Crystal record: CsRbCa2H6 (Fm-3m)

This crystal was derived from RbCaH3 (Pm-3m) by replacing 50% of the Rb by Cs in an ordered pattern.

How was it computed?
Structure relaxed by HSE06 in the program VASP. Also run on that structure: RPA@r2SCAN (VASP). Relaxed separately: r2SCAN (VASP).

Computing times, on virtual CPUs of a shared Intel Xeon server
Method | k-points | One run
HSE06 (VASP) | 4×4×4 | not given
r2SCAN (VASP) | 5×5×5 | not given
r2SCAN-L (VASP) | 5×5×5 | not given
r2SCAN (Quantum ESPRESSO) | 5×5×5 | 8.2 min on 1 CPU
HSEsol (VASP) | 3×3×3 | not given
RPA@r2SCAN (VASP) | n/a | not given
One run is the wall time to compute the 10-atom cell from scratch, at fixed geometry with those k-points, plus any analysis of its bands, orbitals and charges, which differs between methods. Semilocal runs correct the energies, forces and stresses of HSE06 (VASP) and HSEsol (VASP) for a coarse k-mesh, and a single run's time leaves them out. The RPA's time for a cell covers about twenty starts of its program, on the primitive cell and several k-meshes, which count as one run.

The RPA's numerical error is about 5 meV per atom in a crystal with a clear gap and 15 in one without, or at times three times that, so it doesn't resolve smaller differences.

Where are the atoms?
The crystal is cubic (Fm-3m). Its primitive cell in POSCAR format:
CsRbCa2H6
1.0
-4.5723 0 4.5723
0 -4.5723 4.5723
0 4.5723 4.5723
H Ca Cs Rb
6 2 1 1
Direct
0 0.5 0
0 0 0.5
0.5 0 0
0.5 0.5 0.5
0.5 0 0.5
0.5 0.5 0
0.5 0.25 0.75
0.5 0.75 0.25
0 0 0
0 0.5 0.5

Ca has 6 H at 2.29 Å.

What does the calculation predict?
Band gap (eV): HSE06 gives 4.39, r2SCAN gives 3.69
Formation energy (eV/atom): HSE06 gives −0.431, r2SCAN gives −0.501, RPA@r2SCAN gives −0.508
Volume per atom (Å³): HSE06 gives 19.12, r2SCAN gives 19.02
Bulk modulus (GPa): HSE06 gives 25, r2SCAN gives 25
Harmonic-mean electron mass (m_e): r2SCAN gives 0.494
Harmonic-mean hole mass (m_e): HSE06 gives 1.14, r2SCAN gives 1.14

In HSE06 the gap is direct in this ordered cell; the valence edge is mainly H s; the conduction edge is mainly Ca d. LDA in the program GPAW disagrees on the volume per atom, giving 17.49 Å³.

What is known of its stability?
At 0 K, PBEsol in the program Quantum ESPRESSO finds no imaginary vibration at the zone centre. In RPA@r2SCAN (VASP), at the HSE06 geometry, this crystal's energy of mixing from RbCaH3 and CsCaH3 in the Pm-3m structure is 1.9 meV/atom.